Relaxed structures: WCo3Al2

Biaxial strain was applied to WCo3Al2 in the (001) plane. Positive strain is tensile. The atoms and the rest of the lattice relaxed, so that the only stress is the imposed one.

WCo3Al2 (P4/mmm), relaxed in AM05 (VASP):
{"group": "P4/mmm", "cell": {"a": 2.731, "c": 9.348}, "sites": [["Al", "2g", 0, 0, 0.3436], ["Co", "1d", 0.5, 0.5, 0.5], ["Co", "2h", 0.5, 0.5, 0.185], ["W", "1a", 0, 0, 0]]}

WCo3Al2 (P4/mmm), relaxed in MS-PBEl (VASP):
{"group": "P4/mmm", "cell": {"a": 2.741, "c": 9.393}, "sites": [["Al", "2g", 0, 0, 0.3444], ["Co", "1d", 0.5, 0.5, 0.5], ["Co", "2h", 0.5, 0.5, 0.187], ["W", "1a", 0, 0, 0]]}

WCo3Al2 (P4/mmm), relaxed in r2SCAN+rVV10 (our DFT code):
{"group": "P4/mmm", "cell": {"a": 2.734, "c": 9.347}, "sites": [["Al", "2g", 0, 0, 0.3446], ["Co", "1d", 0.5, 0.5, 0.5], ["Co", "2h", 0.5, 0.5, 0.1878], ["W", "1a", 0, 0, 0]]}

WCo3Al2 (P4/mmm), relaxed in HSE06 (our DFT code):
{"group": "P4/mmm", "cell": {"a": 2.721, "c": 9.36}, "sites": [["Al", "2g", 0, 0, 0.3449], ["Co", "1d", 0.5, 0.5, 0.5], ["Co", "2h", 0.5, 0.5, 0.1913], ["W", "1a", 0, 0, 0]]}

WCo3Al2 (P4/mmm), -1.5% biaxial strain in the (001) plane, relaxed in r2SCAN (our DFT code):
{"group": "P4/mmm", "cell": {"a": 2.699, "c": 9.495}, "sites": [["Al", "2g", 0, 0, 0.3449], ["Co", "1d", 0.5, 0.5, 0.5], ["Co", "2h", 0.5, 0.5, 0.1873], ["W", "1a", 0, 0, 0]]}

WCo3Al2 (P4/mmm), -1.5% biaxial strain in the (001) plane, relaxed in PBEsol (our DFT code):
{"group": "P4/mmm", "cell": {"a": 2.695, "c": 9.506}, "sites": [["Al", "2g", 0, 0, 0.3442], ["Co", "1d", 0.5, 0.5, 0.5], ["Co", "2h", 0.5, 0.5, 0.1852], ["W", "1a", 0, 0, 0]]}

WCo3Al2 (P4/mmm), -1.5% biaxial strain in the (001) plane, relaxed in AM05 (VASP):
{"group": "P4/mmm", "cell": {"a": 2.69, "c": 9.493}, "sites": [["Al", "2g", 0, 0, 0.3438], ["Co", "1d", 0.5, 0.5, 0.5], ["Co", "2h", 0.5, 0.5, 0.1842], ["W", "1a", 0, 0, 0]]}

WCo3Al2 (P4/mmm), -1.5% biaxial strain in the (001) plane, relaxed in MS-PBEl (VASP):
{"group": "P4/mmm", "cell": {"a": 2.701, "c": 9.518}, "sites": [["Al", "2g", 0, 0, 0.3446], ["Co", "1d", 0.5, 0.5, 0.5], ["Co", "2h", 0.5, 0.5, 0.1864], ["W", "1a", 0, 0, 0]]}

WCo3Al2 (P4/mmm), -1.5% biaxial strain in the (001) plane, relaxed in r2SCAN+rVV10 (our DFT code):
{"group": "P4/mmm", "cell": {"a": 2.694, "c": 9.472}, "sites": [["Al", "2g", 0, 0, 0.3448], ["Co", "1d", 0.5, 0.5, 0.5], ["Co", "2h", 0.5, 0.5, 0.1873], ["W", "1a", 0, 0, 0]]}

WCo3Al2 (P4/mmm), -1.5% biaxial strain in the (001) plane, relaxed in HSE06 (our DFT code):
{"group": "P4/mmm", "cell": {"a": 2.68, "c": 9.453}, "sites": [["Al", "2g", 0, 0, 0.3451], ["Co", "1d", 0.5, 0.5, 0.5], ["Co", "2h", 0.5, 0.5, 0.1909], ["W", "1a", 0, 0, 0]]}

WCo3Al2 (P4/mmm), -0.75% biaxial strain in the (001) plane, relaxed in r2SCAN (our DFT code):
{"group": "P4/mmm", "cell": {"a": 2.72, "c": 9.428}, "sites": [["Al", "2g", 0, 0, 0.3448], ["Co", "1d", 0.5, 0.5, 0.5], ["Co", "2h", 0.5, 0.5, 0.1876], ["W", "1a", 0, 0, 0]]}

WCo3Al2 (P4/mmm), -0.75% biaxial strain in the (001) plane, relaxed in PBEsol (our DFT code):
{"group": "P4/mmm", "cell": {"a": 2.716, "c": 9.429}, "sites": [["Al", "2g", 0, 0, 0.3442], ["Co", "1d", 0.5, 0.5, 0.5], ["Co", "2h", 0.5, 0.5, 0.1857], ["W", "1a", 0, 0, 0]]}

WCo3Al2 (P4/mmm), -0.75% biaxial strain in the (001) plane, relaxed in AM05 (VASP):
{"group": "P4/mmm", "cell": {"a": 2.71, "c": 9.415}, "sites": [["Al", "2g", 0, 0, 0.3438], ["Co", "1d", 0.5, 0.5, 0.5], ["Co", "2h", 0.5, 0.5, 0.1847], ["W", "1a", 0, 0, 0]]}

WCo3Al2 (P4/mmm), -0.75% biaxial strain in the (001) plane, relaxed in MS-PBEl (VASP):
{"group": "P4/mmm", "cell": {"a": 2.721, "c": 9.451}, "sites": [["Al", "2g", 0, 0, 0.3445], ["Co", "1d", 0.5, 0.5, 0.5], ["Co", "2h", 0.5, 0.5, 0.1867], ["W", "1a", 0, 0, 0]]}

WCo3Al2 (P4/mmm), -0.75% biaxial strain in the (001) plane, relaxed in r2SCAN+rVV10 (our DFT code):
{"group": "P4/mmm", "cell": {"a": 2.714, "c": 9.406}, "sites": [["Al", "2g", 0, 0, 0.3447], ["Co", "1d", 0.5, 0.5, 0.5], ["Co", "2h", 0.5, 0.5, 0.1876], ["W", "1a", 0, 0, 0]]}

WCo3Al2 (P4/mmm), -0.75% biaxial strain in the (001) plane, relaxed in HSE06 (our DFT code):
{"group": "P4/mmm", "cell": {"a": 2.7, "c": 9.405}, "sites": [["Al", "2g", 0, 0, 0.345], ["Co", "1d", 0.5, 0.5, 0.5], ["Co", "2h", 0.5, 0.5, 0.1911], ["W", "1a", 0, 0, 0]]}

WCo3Al2 (P4/mmm), +0.75% biaxial strain in the (001) plane, relaxed in r2SCAN (our DFT code):
{"group": "P4/mmm", "cell": {"a": 2.761, "c": 9.312}, "sites": [["Al", "2g", 0, 0, 0.3445], ["Co", "1d", 0.5, 0.5, 0.5], ["Co", "2h", 0.5, 0.5, 0.188], ["W", "1a", 0, 0, 0]]}

WCo3Al2 (P4/mmm), +0.75% biaxial strain in the (001) plane, relaxed in PBEsol (our DFT code):
{"group": "P4/mmm", "cell": {"a": 2.757, "c": 9.298}, "sites": [["Al", "2g", 0, 0, 0.3439], ["Co", "1d", 0.5, 0.5, 0.5], ["Co", "2h", 0.5, 0.5, 0.1863], ["W", "1a", 0, 0, 0]]}

WCo3Al2 (P4/mmm), +0.75% biaxial strain in the (001) plane, relaxed in AM05 (VASP):
{"group": "P4/mmm", "cell": {"a": 2.751, "c": 9.285}, "sites": [["Al", "2g", 0, 0, 0.3435], ["Co", "1d", 0.5, 0.5, 0.5], ["Co", "2h", 0.5, 0.5, 0.1853], ["W", "1a", 0, 0, 0]]}

WCo3Al2 (P4/mmm), +0.75% biaxial strain in the (001) plane, relaxed in MS-PBEl (VASP):
{"group": "P4/mmm", "cell": {"a": 2.762, "c": 9.336}, "sites": [["Al", "2g", 0, 0, 0.3443], ["Co", "1d", 0.5, 0.5, 0.5], ["Co", "2h", 0.5, 0.5, 0.1872], ["W", "1a", 0, 0, 0]]}

WCo3Al2 (P4/mmm), +0.75% biaxial strain in the (001) plane, relaxed in r2SCAN+rVV10 (our DFT code):
{"group": "P4/mmm", "cell": {"a": 2.755, "c": 9.288}, "sites": [["Al", "2g", 0, 0, 0.3445], ["Co", "1d", 0.5, 0.5, 0.5], ["Co", "2h", 0.5, 0.5, 0.188], ["W", "1a", 0, 0, 0]]}

WCo3Al2 (P4/mmm), +0.75% biaxial strain in the (001) plane, relaxed in HSE06 (our DFT code):
{"group": "P4/mmm", "cell": {"a": 2.741, "c": 9.314}, "sites": [["Al", "2g", 0, 0, 0.3448], ["Co", "1d", 0.5, 0.5, 0.5], ["Co", "2h", 0.5, 0.5, 0.1916], ["W", "1a", 0, 0, 0]]}

WCo3Al2 (P4/mmm), +1.5% biaxial strain in the (001) plane, relaxed in r2SCAN (our DFT code):
{"group": "P4/mmm", "cell": {"a": 2.781, "c": 9.255}, "sites": [["Al", "2g", 0, 0, 0.3444], ["Co", "1d", 0.5, 0.5, 0.5], ["Co", "2h", 0.5, 0.5, 0.1881], ["W", "1a", 0, 0, 0]]}

WCo3Al2 (P4/mmm), +1.5% biaxial strain in the (001) plane, relaxed in PBEsol (our DFT code):
{"group": "P4/mmm", "cell": {"a": 2.777, "c": 9.237}, "sites": [["Al", "2g", 0, 0, 0.3437], ["Co", "1d", 0.5, 0.5, 0.5], ["Co", "2h", 0.5, 0.5, 0.1866], ["W", "1a", 0, 0, 0]]}

WCo3Al2 (P4/mmm), +1.5% biaxial strain in the (001) plane, relaxed in AM05 (VASP):
{"group": "P4/mmm", "cell": {"a": 2.772, "c": 9.225}, "sites": [["Al", "2g", 0, 0, 0.3433], ["Co", "1d", 0.5, 0.5, 0.5], ["Co", "2h", 0.5, 0.5, 0.1856], ["W", "1a", 0, 0, 0]]}

WCo3Al2 (P4/mmm), +1.5% biaxial strain in the (001) plane, relaxed in MS-PBEl (VASP):
{"group": "P4/mmm", "cell": {"a": 2.783, "c": 9.282}, "sites": [["Al", "2g", 0, 0, 0.3441], ["Co", "1d", 0.5, 0.5, 0.5], ["Co", "2h", 0.5, 0.5, 0.1874], ["W", "1a", 0, 0, 0]]}

WCo3Al2 (P4/mmm), +1.5% biaxial strain in the (001) plane, relaxed in r2SCAN+rVV10 (our DFT code):
{"group": "P4/mmm", "cell": {"a": 2.776, "c": 9.232}, "sites": [["Al", "2g", 0, 0, 0.3443], ["Co", "1d", 0.5, 0.5, 0.5], ["Co", "2h", 0.5, 0.5, 0.1881], ["W", "1a", 0, 0, 0]]}

WCo3Al2 (P4/mmm), +1.5% biaxial strain in the (001) plane, relaxed in HSE06 (our DFT code):
{"group": "P4/mmm", "cell": {"a": 2.762, "c": 9.27}, "sites": [["Al", "2g", 0, 0, 0.3447], ["Co", "1d", 0.5, 0.5, 0.5], ["Co", "2h", 0.5, 0.5, 0.1918], ["W", "1a", 0, 0, 0]]}

WCo3Al2 (P4/mmm), +1.5% biaxial strain in the (001) plane, other dimensions held, relaxed in r2SCAN (our DFT code):
{"group": "P4/mmm", "cell": {"a": 2.781, "c": 9.37}, "sites": [["Al", "2g", 0, 0, 0.3443], ["Co", "1d", 0.5, 0.5, 0.5], ["Co", "2h", 0.5, 0.5, 0.1874], ["W", "1a", 0, 0, 0]]}

WCo3Al2 (P4/mmm), +1.5% biaxial strain in the (001) plane, other dimensions held, relaxed in PBEsol (our DFT code):
{"group": "P4/mmm", "cell": {"a": 2.777, "c": 9.361}, "sites": [["Al", "2g", 0, 0, 0.3437], ["Co", "1d", 0.5, 0.5, 0.5], ["Co", "2h", 0.5, 0.5, 0.1856], ["W", "1a", 0, 0, 0]]}

WCo3Al2 (P4/mmm), +1.5% biaxial strain in the (001) plane, other dimensions held, relaxed in AM05 (VASP):
{"group": "P4/mmm", "cell": {"a": 2.772, "c": 9.347}, "sites": [["Al", "2g", 0, 0, 0.3433], ["Co", "1d", 0.5, 0.5, 0.5], ["Co", "2h", 0.5, 0.5, 0.1846], ["W", "1a", 0, 0, 0]]}

WCo3Al2 (P4/mmm), +1.5% biaxial strain in the (001) plane, other dimensions held, relaxed in MS-PBEl (VASP):
{"group": "P4/mmm", "cell": {"a": 2.783, "c": 9.392}, "sites": [["Al", "2g", 0, 0, 0.3441], ["Co", "1d", 0.5, 0.5, 0.5], ["Co", "2h", 0.5, 0.5, 0.1866], ["W", "1a", 0, 0, 0]]}

WCo3Al2 (P4/mmm), +1.5% biaxial strain in the (001) plane, other dimensions held, relaxed in r2SCAN+rVV10 (our DFT code):
{"group": "P4/mmm", "cell": {"a": 2.776, "c": 9.345}, "sites": [["Al", "2g", 0, 0, 0.3443], ["Co", "1d", 0.5, 0.5, 0.5], ["Co", "2h", 0.5, 0.5, 0.1874], ["W", "1a", 0, 0, 0]]}

WCo3Al2 (P4/mmm), +1.5% biaxial strain in the (001) plane, other dimensions held, relaxed in HSE06 (our DFT code):
{"group": "P4/mmm", "cell": {"a": 2.762, "c": 9.359}, "sites": [["Al", "2g", 0, 0, 0.3446], ["Co", "1d", 0.5, 0.5, 0.5], ["Co", "2h", 0.5, 0.5, 0.1913], ["W", "1a", 0, 0, 0]]}
